Relaxed structures: La2BiO5

In La2BiO5, one O atom in 20 (site 2 of 5) was replaced by N or S. All runs used one cell of 32 atoms, in which the atoms and the lattice relaxed.

La2BiO5 (C2), relaxed in HSE06:
{"group": "C2", "cell": {"a": 5.667, "b": 16.999, "c": 5.59, "beta": 93.71}, "sites": [["Bi", "2a", 0, 0.5096, 0], ["Bi", "2a", 0, 0.8045, 0], ["La", "2a", 0, 0.1612, 0], ["La", "2b", 0, 0.3228, 0.5], ["La", "2b", 0, 0.6599, 0.5], ["La", "2b", 0, 0.9993, 0.5], ["O", "4c", 0.1587, 0.4249, 0.2335], ["O", "4c", 0.2343, 0.7425, 0.763], ["O", "4c", 0.2376, 0.583, 0.2369], ["O", "4c", 0.247, 0.5496, 0.7634], ["O", "4c", 0.2493, 0.2515, 0.7438]]}

La2BiO5 (C2), relaxed in r2SCAN+D4:
{"group": "C2", "cell": {"a": 5.669, "b": 16.931, "c": 5.6, "beta": 93.82}, "sites": [["Bi", "2a", 0, 0.5095, 0], ["Bi", "2a", 0, 0.8064, 0], ["La", "2a", 0, 0.1615, 0], ["La", "2b", 0, 0.3231, 0.5], ["La", "2b", 0, 0.66, 0.5], ["La", "2b", 0, 0.9974, 0.5], ["O", "4c", 0.1616, 0.4236, 0.2329], ["O", "4c", 0.2354, 0.7436, 0.7611], ["O", "4c", 0.2384, 0.583, 0.2373], ["O", "4c", 0.2481, 0.5497, 0.7611], ["O", "4c", 0.2499, 0.2514, 0.7452]]}

La2BiO5 (started in C2), relaxed in HSEsol:
32
Lattice="5.2696 -0.0004 5.5113 -5.9596 0.0001 5.5546 2.8077 -8.4227 -0.0106" pbc="T T T"
O 1.294 -7.573 1.449
O 1.233 -4.315 1.438
O 1.827 -1.27 1.467
Bi -0.172 -8.258 2.767
La 2.635 -5.706 2.756
Bi -0.172 -3.279 2.767
O 3.441 -1.27 4.045
O -1.638 -7.572 4.084
O 3.976 -7.572 4.062
O 1.086 -7.034 4.075
O -1.577 -4.315 4.096
O 4.037 -4.315 4.074
O -2.173 -1.27 4.066
O 1.143 -4.203 4.168
La -0.345 -5.733 5.533
La 5.27 -5.733 5.511
La -3.152 -2.988 5.544
La 2.462 -2.988 5.522
La -0.345 -0.027 5.533
La 5.27 -0.027 5.511
O -1.832 -4.203 6.898
O 3.783 -4.203 6.877
O 0.949 -7.573 6.982
O -1.775 -7.033 6.992
O 3.84 -7.034 6.97
O 0.888 -4.315 6.971
O 1.482 -1.27 7
Bi -0.517 -8.259 8.3
La 2.29 -5.706 8.289
Bi -0.517 -3.279 8.3
O 0.741 -7.034 9.608
O 0.798 -4.203 9.701

N substituting for O (site 2 of 5) in La2BiO5 (C2), 1 in 20, spin-polarized, relaxed in HSE06:
32
Lattice="5.323 -0.0086 5.56 -6.0149 -0.0105 5.5989 2.8331 -8.5457 0.0048" pbc="T T T"
O 1.319 -7.689 1.475
O 1.229 -4.405 1.482
O 1.807 -1.266 1.459
Bi -0.152 -8.389 2.802
La 2.664 -5.787 2.786
Bi -0.187 -3.371 2.815
O -1.645 -7.689 4.125
O 4.011 -7.676 4.094
O 1.094 -7.138 4.113
O -1.582 -4.451 4.129
O 4.081 -4.424 4.118
O -2.172 -1.284 4.109
O 3.424 -1.271 4.073
O 1.156 -4.273 4.241
La -0.355 -5.868 5.573
La 5.329 -5.822 5.568
La -3.181 -3.034 5.597
La 2.517 -3.035 5.551
La -0.322 -0.024 5.573
La 5.317 -0.02 5.553
O 3.801 -4.267 6.947
O -1.788 -7.129 7.047
O 3.89 -7.141 7.04
O -1.856 -4.23 6.951
O 0.962 -7.737 7.05
N 0.869 -4.349 7.064
O 1.53 -1.273 7.059
Bi -0.536 -8.392 8.368
La 2.33 -5.859 8.381
Bi -0.537 -3.326 8.413
O 0.755 -7.15 9.699
O 0.833 -4.265 9.81

N substituting for O (site 2 of 5) in La2BiO5 (C2), 1 in 20, spin-polarized, relaxed in PBEsol:
32
Lattice="5.3175 0.0009 5.5683 -5.9771 -0.0075 5.5771 2.8174 -8.4834 0.0025" pbc="T T T"
O 1.242 -4.355 1.446
O 1.322 -7.589 1.453
O 1.771 -1.292 1.464
Bi -0.14 -8.335 2.797
La 2.657 -5.73 2.781
Bi -0.19 -3.307 2.8
O -1.634 -7.601 4.13
O 3.994 -7.568 4.113
O 1.12 -7.082 4.124
O -1.596 -4.4 4.136
O 4.053 -4.375 4.137
O -2.094 -1.306 4.111
O 3.436 -1.289 4.088
O 1.154 -4.238 4.225
La 2.523 -3.016 5.544
La -0.344 -5.811 5.563
La 5.319 -5.771 5.567
La -3.156 -3.017 5.572
La -0.306 -0.024 5.57
La 5.309 -0.02 5.566
O -1.842 -4.214 6.934
O 0.98 -7.63 7.018
O -1.794 -7.076 7.009
O 3.871 -7.096 7.015
N 0.903 -4.312 7.019
O 3.795 -4.248 6.951
O 1.524 -1.314 7.091
Bi -0.521 -8.327 8.348
La 2.338 -5.8 8.368
Bi -0.504 -3.271 8.376
O 0.797 -7.093 9.705
O 0.853 -4.234 9.782

N substituting for O (site 2 of 5) in La2BiO5 (C2), 1 in 20, spin-polarized, relaxed in r2SCAN:
32
Lattice="5.3364 -0.0061 5.581 -6.0344 -0.009 5.6242 2.8406 -8.5477 0.0007" pbc="T T T"
O 1.33 -7.68 1.467
O 1.235 -4.39 1.474
O 1.797 -1.28 1.465
Bi -0.151 -8.391 2.813
La 2.67 -5.781 2.793
Bi -0.192 -3.351 2.821
O 4.011 -7.664 4.118
O 1.099 -7.136 4.129
O 4.088 -4.411 4.138
O -2.159 -1.297 4.13
O 3.431 -1.284 4.092
O -1.658 -7.688 4.153
O -1.595 -4.437 4.152
O 1.155 -4.273 4.247
La -0.358 -5.866 5.594
La 5.342 -5.822 5.586
La -3.191 -3.03 5.619
La 2.522 -3.033 5.57
La -0.323 -0.042 5.597
La 5.328 -0.039 5.575
O 3.806 -4.275 6.978
O -1.864 -4.232 6.984
O 0.969 -7.732 7.065
O -1.801 -7.127 7.073
O 3.897 -7.145 7.064
N 0.87 -4.343 7.082
O 1.529 -1.294 7.097
Bi -0.545 -8.39 8.399
La 2.333 -5.856 8.413
Bi -0.535 -3.307 8.442
O 0.755 -7.15 9.738
O 0.833 -4.268 9.843

N substituting for O (site 2 of 5) in La2BiO5 (C2), 1 in 20, spin-polarized, relaxed in r2SCAN+D4:
32
Lattice="5.3199 -0.0046 5.5679 -6.0191 -0.0076 5.6143 2.8325 -8.5085 -0.0024" pbc="T T T"
O 1.328 -7.649 1.461
O 1.232 -4.363 1.465
O 1.785 -1.281 1.466
Bi -0.151 -8.354 2.806
La 2.662 -5.752 2.784
Bi -0.193 -3.321 2.811
O -1.655 -7.657 4.146
O 3.997 -7.632 4.11
O 1.095 -7.101 4.118
O -1.595 -4.408 4.143
O 4.075 -4.382 4.128
O -2.144 -1.294 4.123
O 3.428 -1.282 4.08
O 1.148 -4.248 4.231
La -0.359 -5.835 5.579
La 5.324 -5.794 5.572
La -3.183 -3.011 5.607
La 2.513 -3.014 5.554
La -0.327 -0.051 5.586
La 5.31 -0.049 5.562
O 0.965 -7.698 7.046
O 3.884 -7.113 7.048
O 3.792 -4.254 6.963
O -1.858 -4.208 6.971
O -1.799 -7.093 7.057
N 0.865 -4.317 7.061
O 1.521 -1.298 7.092
Bi -0.547 -8.35 8.38
La 2.322 -5.825 8.393
Bi -0.534 -3.277 8.424
O 0.749 -7.115 9.715
O 0.827 -4.244 9.819

N substituting for O (site 2 of 5) in La2BiO5 (C2), 1 in 20, spin-polarized, relaxed in HSEsol:
32
Lattice="5.2711 -0.003 5.511 -5.9653 -0.0108 5.5582 2.8032 -8.4616 -0.0017" pbc="T T T"
O 1.218 -4.337 1.45
O 1.304 -7.599 1.454
O 1.795 -1.258 1.453
Bi -0.155 -8.305 2.777
La 2.633 -5.726 2.757
Bi -0.195 -3.319 2.785
O 3.394 -1.259 4.04
O -1.636 -7.608 4.098
O 3.968 -7.586 4.061
O 1.08 -7.074 4.076
O -1.584 -4.38 4.104
O 4.032 -4.355 4.087
O -2.149 -1.276 4.078
O 1.133 -4.239 4.187
La -0.359 -5.808 5.527
La 5.273 -5.763 5.516
La 2.489 -3.002 5.496
La -0.322 -0.038 5.531
La 5.265 -0.033 5.507
La -3.158 -3.006 5.551
O -1.846 -4.206 6.904
O 3.757 -4.239 6.894
O 0.945 -7.646 6.985
O -1.784 -7.068 6.991
O 3.847 -7.079 6.981
N 0.854 -4.296 6.991
O 1.52 -1.267 7.003
Bi -0.541 -8.302 8.298
La 2.298 -5.794 8.31
Bi -0.54 -3.277 8.34
O 0.736 -7.085 9.615
O 0.81 -4.233 9.717

S substituting for O (site 2 of 5) in La2BiO5 (C2), 1 in 20, relaxed in HSE06:
32
Lattice="5.309 0.0599 5.5464 -6.1856 -0.0119 5.7634 2.8209 -8.5468 -0.0927" pbc="T T T"
O 1.316 -7.674 1.407
O 1.1 -4.438 1.468
Bi -0.185 -8.427 2.743
La 2.629 -5.747 2.739
Bi -0.273 -3.445 2.861
O 3.989 -7.707 3.994
O 1.069 -7.209 4.048
O 3.45 -1.254 3.984
O -1.744 -7.774 4.113
O -1.698 -4.525 4.222
O 1.163 -4.38 4.193
O 4.019 -4.423 4.222
O -2.267 -1.326 4.161
La -0.418 -6.066 5.435
La 2.532 -2.968 5.459
La 5.323 -5.831 5.551
La -3.322 -8.528 5.679
La -3.358 -3.003 5.695
La -0.303 -0.021 5.673
O 0.846 -7.756 7.033
O 3.797 -7.086 7.043
O 3.673 -4.224 6.991
S 0.514 -3.999 6.984
O 1.609 -1.144 6.956
O -1.925 -7.013 7.071
O -4.411 -1.179 7.145
O -2.317 -3.862 7.415
Bi -0.702 -8.329 8.386
La 2.19 -5.786 8.431
Bi -0.91 -3.142 8.84
O 0.567 -7.114 9.702
O 0.639 -4.297 9.988

S substituting for O (site 2 of 5) in La2BiO5 (C2), 1 in 20, relaxed in PBEsol (doubtful: the result may have an error that comes from the set-up or the analysis):
32
Lattice="5.2848 0.1033 5.5343 -6.1679 -0.0488 5.7613 2.7503 -8.4543 -0.1052" pbc="T T T"
O 1.291 -7.552 1.41
O 1.065 -4.355 1.411
La 2.554 -5.686 2.731
Bi -0.22 -8.356 2.755
Bi -0.348 -3.381 2.842
O 3.527 -1.266 3.942
O 3.903 -7.613 4.011
O -1.806 -7.672 4.122
O 1.03 -7.122 4.081
O -1.781 -4.467 4.217
O 3.935 -4.379 4.221
O 1.1 -4.313 4.17
O -2.201 -1.353 4.217
La -0.488 -5.978 5.435
La 2.512 -2.91 5.424
La 5.24 -5.76 5.551
La -3.36 -8.473 5.667
La -3.381 -3.034 5.686
La -0.315 -0.039 5.68
S 0.445 -3.84 6.892
O 0.806 -7.596 7.008
O 3.706 -7.007 7.016
O -1.996 -6.95 7.042
O 3.586 -4.198 6.967
O 1.684 -1.157 6.954
O -4.391 -1.228 7.11
O -2.34 -3.914 7.397
Bi -0.757 -8.253 8.361
La 2.093 -5.695 8.395
Bi -0.963 -3.107 8.839
O 0.517 -7.048 9.715
O 0.6 -4.293 9.927

S substituting for O (site 2 of 5) in La2BiO5 (C2), 1 in 20, relaxed in r2SCAN (doubtful: the result may have an error that comes from the set-up or the analysis):
32
Lattice="5.3077 0.0869 5.5545 -6.215 -0.0206 5.8014 2.801 -8.532 -0.1162" pbc="T T T"
O 1.317 -7.639 1.405
O 1.077 -4.404 1.432
La 2.604 -5.732 2.733
Bi -0.201 -8.415 2.754
Bi -0.312 -3.423 2.85
O 3.955 -7.702 4.002
O 3.486 -1.254 3.982
O -1.789 -7.758 4.134
O 1.051 -7.187 4.067
O -1.75 -4.505 4.232
O 1.128 -4.362 4.178
O 3.999 -4.399 4.23
O -2.249 -1.331 4.224
La -0.46 -6.044 5.447
La 2.52 -2.942 5.455
La 5.293 -5.819 5.556
La -3.373 -8.535 5.693
La -3.391 -3.016 5.713
La -0.325 -0.048 5.703
O 0.82 -7.718 7.041
O 3.628 -4.227 7.002
S 0.443 -3.905 6.951
O 1.668 -1.147 6.989
O 3.761 -7.069 7.051
O -1.969 -6.984 7.093
O -4.441 -1.192 7.173
O -2.371 -3.854 7.466
Bi -0.751 -8.31 8.403
La 2.131 -5.749 8.436
Bi -0.95 -3.11 8.885
O 0.516 -7.093 9.732
O 0.609 -4.304 9.985

S substituting for O (site 2 of 5) in La2BiO5 (C2), 1 in 20, relaxed in r2SCAN+D4 (doubtful: the result may have an error that comes from the set-up or the analysis):
32
Lattice="5.2866 0.0978 5.5355 -6.2021 -0.0199 5.7927 2.7848 -8.4887 -0.1282" pbc="T T T"
O 1.312 -7.596 1.395
O 1.066 -4.367 1.41
Bi -0.205 -8.372 2.744
La 2.588 -5.697 2.716
Bi -0.324 -3.389 2.831
O 3.927 -7.672 3.983
O 3.484 -1.242 3.97
O -1.795 -7.726 4.121
O 1.04 -7.146 4.052
O -1.761 -4.472 4.215
O 3.979 -4.367 4.211
O 1.111 -4.33 4.154
O -2.228 -1.324 4.229
La -0.473 -6.006 5.426
La 2.506 -2.915 5.428
La 5.264 -5.785 5.533
La -3.38 -8.502 5.673
La -3.389 -2.998 5.694
La -0.332 -0.063 5.694
S 0.417 -3.853 6.91
O 0.804 -7.678 7.014
O 3.735 -7.032 7.025
O 3.6 -4.204 6.975
O 1.681 -1.144 6.98
O -1.976 -6.939 7.071
O -4.442 -1.189 7.166
O -2.376 -3.825 7.451
Bi -0.767 -8.262 8.373
La 2.103 -5.705 8.4
Bi -0.954 -3.074 8.862
O 0.492 -7.048 9.697
O 0.598 -4.279 9.942

S substituting for O (site 2 of 5) in La2BiO5 (C2), 1 in 20, relaxed in HSEsol (doubtful: the result may have an error that comes from the set-up or the analysis):
32
Lattice="5.2463 0.0681 5.4853 -6.1373 -0.0233 5.7237 2.7786 -8.456 -0.0967" pbc="T T T"
O 1.301 -7.58 1.401
O 1.082 -4.357 1.429
Bi -0.196 -8.338 2.726
La 2.587 -5.69 2.709
Bi -0.294 -3.397 2.831
O 3.424 -1.244 3.926
O 3.923 -7.63 3.955
O 1.043 -7.136 4.018
O -1.751 -7.685 4.083
O 1.12 -4.341 4.145
O -1.718 -4.455 4.196
O 3.959 -4.372 4.19
O -2.246 -1.311 4.155
La -0.44 -5.996 5.389
La 2.5 -2.928 5.397
La 5.242 -5.784 5.499
La -3.32 -8.466 5.623
La -0.324 -0.053 5.617
La -3.344 -2.995 5.65
O 3.606 -4.21 6.929
S 0.465 -3.89 6.89
O 1.635 -1.14 6.888
O 0.813 -7.657 6.966
O 3.734 -7.029 6.981
O -1.932 -6.946 7.013
O -4.375 -1.181 7.082
O -2.313 -3.831 7.38
Bi -0.729 -8.245 8.306
La 2.12 -5.715 8.342
Bi -0.918 -3.103 8.789
O 0.521 -7.058 9.615
O 0.612 -4.302 9.871
